Relaxed structures: La2Fe2GeSi

One point defect at a time was put into La2Fe2GeSi: Ge-on-Si antisite; Fe-on-Ge antisite. The perfect cell has 24 atoms. Its lattice was held, and the atoms relaxed.

La2Fe2GeSi (P4mm), relaxed in r2SCAN+rVV10:
{"group": "P4mm", "cell": {"a": 4.125, "c": 7.027}, "sites": [["Fe", "2c", 0, 0.5, 0.3053], ["Ge", "1a", 0, 0, 0.4774], ["La", "1a", 0, 0, 0.0012], ["La", "1b", 0.5, 0.5, 0.6171], ["Si", "1b", 0.5, 0.5, 0.1533]]}

A neutral Ge-on-Si antisite in La2Fe2GeSi (P4mm), 24-atom cell, relaxed in r2SCAN:
{"group": "I4mm", "cell": {"a": 8.272, "c": 14.26}, "sites": [["Fe", "8d", 0, 0.2502, 0.5969], ["Fe", "8d", 0, 0.2526, 0.0967], ["Ge", "2a", 0, 0, 0.1802], ["Ge", "8c", 0.2499, 0.2499, 0.5123], ["La", "2a", 0, 0, 0.4427], ["La", "2a", 0, 0, 0.945], ["La", "4b", 0, 0.5, 0.443], ["La", "8c", 0.2472, 0.2472, 0.7474], ["Si", "2a", 0, 0, 0.6707], ["Si", "4b", 0, 0.5, 0.1718]]}

A neutral Ge-on-Si antisite in La2Fe2GeSi (P4mm), 24-atom cell, relaxed in PBEsol:
{"group": "I4mm", "cell": {"a": 8.187, "c": 13.952}, "sites": [["Fe", "8d", 0, 0.2503, 0.0969], ["Fe", "8d", 0, 0.2522, 0.5967], ["Ge", "2a", 0, 0, 0.6828], ["Ge", "8c", 0.25, 0.25, 0.0098], ["La", "2a", 0, 0, 0.4411], ["La", "2a", 0, 0, 0.9396], ["La", "4b", 0, 0.5, 0.4393], ["La", "8c", 0.2473, 0.2473, 0.2506], ["Si", "2a", 0, 0, 0.1733], ["Si", "4b", 0, 0.5, 0.1746]]}

A neutral Ge-on-Si antisite in La2Fe2GeSi (P4mm), 24-atom cell, relaxed in r2SCAN+rVV10:
{"group": "I4mm", "cell": {"a": 8.251, "c": 14.054}, "sites": [["Fe", "8d", 0, 0.2502, 0.0969], ["Fe", "8d", 0, 0.2525, 0.5967], ["Ge", "2a", 0, 0, 0.6814], ["Ge", "8c", 0.25, 0.25, 0.0111], ["La", "2a", 0, 0, 0.4429], ["La", "2a", 0, 0, 0.941], ["La", "4b", 0, 0.5, 0.441], ["La", "8c", 0.2473, 0.2473, 0.2492], ["Si", "2a", 0, 0, 0.172], ["Si", "4b", 0, 0.5, 0.1731]]}

A neutral Fe-on-Ge antisite in La2Fe2GeSi (P4mm), 24-atom cell, spin-polarized, relaxed in r2SCAN (doubtful: the cells may be in different spin or electronic states, so their differences needn't come from the stated change):
{"group": "I4mm", "cell": {"a": 8.272, "c": 14.26}, "sites": [["Fe", "2a", 0, 0, 0.2674], ["Fe", "8d", 0, 0.2438, 0.8443], ["Fe", "8d", 0, 0.2538, 0.3484], ["Ge", "2a", 0, 0, 0.7393], ["Ge", "4b", 0, 0.5, 0.2458], ["La", "2a", 0, 0, 0.0079], ["La", "2a", 0, 0, 0.5093], ["La", "4b", 0, 0.5, 0.0074], ["La", "8c", 0.2404, 0.2404, 0.18], ["Si", "8c", 0.2496, 0.2496, 0.9399]]}

A neutral Fe-on-Ge antisite in La2Fe2GeSi (P4mm), 24-atom cell, spin-polarized, relaxed in PBEsol:
{"group": "I4mm", "cell": {"a": 8.187, "c": 13.952}, "sites": [["Fe", "2a", 0, 0, 0.2651], ["Fe", "8d", 0, 0.243, 0.3457], ["Fe", "8d", 0, 0.2488, 0.848], ["Ge", "2a", 0, 0, 0.7587], ["Ge", "4b", 0, 0.5, 0.2616], ["La", "2a", 0, 0, 0.0026], ["La", "2a", 0, 0, 0.5025], ["La", "4b", 0, 0.5, 0.4996], ["La", "8c", 0.2462, 0.2462, 0.1888], ["Si", "8c", 0.2496, 0.2496, 0.925]]}

A neutral Fe-on-Ge antisite in La2Fe2GeSi (P4mm), 24-atom cell, spin-polarized, relaxed in r2SCAN+rVV10 (doubtful: the cells may be in different spin or electronic states, so their differences needn't come from the stated change):
{"group": "I4mm", "cell": {"a": 8.251, "c": 14.054}, "sites": [["Fe", "2a", 0, 0, 0.2658], ["Fe", "8d", 0, 0.2434, 0.8446], ["Fe", "8d", 0, 0.2529, 0.3483], ["Ge", "2a", 0, 0, 0.7395], ["Ge", "4b", 0, 0.5, 0.2459], ["La", "2a", 0, 0, 0.0092], ["La", "2a", 0, 0, 0.5109], ["La", "4b", 0, 0.5, 0.008], ["La", "8c", 0.2407, 0.2407, 0.179], ["Si", "8c", 0.2498, 0.2498, 0.94]]}
